Relaxed structures: MnCo2Si

In MnCo2Si, one Co atom in 16 was replaced by Ga or Pt. All runs used one cell of 32 atoms, in which the atoms and the lattice relaxed.

Ga substituting for Co in MnCo2Si (Fm-3m), 1 in 16, spin-polarized, relaxed in PBEsol (VASP):
{"group": "F-43m", "cell": {"a": 11.183}, "sites": [["Co", "4a", 0, 0, 0], ["Co", "4b", 0, 0, 0.5], ["Co", "4d", 0.25, 0.25, 0.75], ["Co", "24f", 0, 0, 0.2499], ["Co", "24g", 0.0013, 0.25, 0.25], ["Ga", "4c", 0.25, 0.25, 0.25], ["Mn", "16e", 0.1237, 0.1237, 0.3763], ["Mn", "16e", 0.1261, 0.1261, 0.8739], ["Si", "16e", 0.1193, 0.1193, 0.1193], ["Si", "16e", 0.1253, 0.1253, 0.6253]]}

Pt substituting for Co in MnCo2Si (Fm-3m), 1 in 16, spin-polarized, relaxed in PBEsol (VASP):
{"group": "F-43m", "cell": {"a": 11.202}, "sites": [["Co", "4a", 0, 0, 0], ["Co", "4c", 0.25, 0.25, 0.25], ["Co", "4d", 0.25, 0.25, 0.75], ["Co", "24f", 0, 0, 0.2504], ["Co", "24g", 0.0005, 0.25, 0.75], ["Mn", "16e", 0.1244, 0.1244, 0.8756], ["Mn", "16e", 0.1293, 0.1293, 0.3707], ["Pt", "4b", 0, 0, 0.5], ["Si", "16e", 0.1241, 0.1241, 0.1241], ["Si", "16e", 0.1294, 0.1294, 0.6294]]}
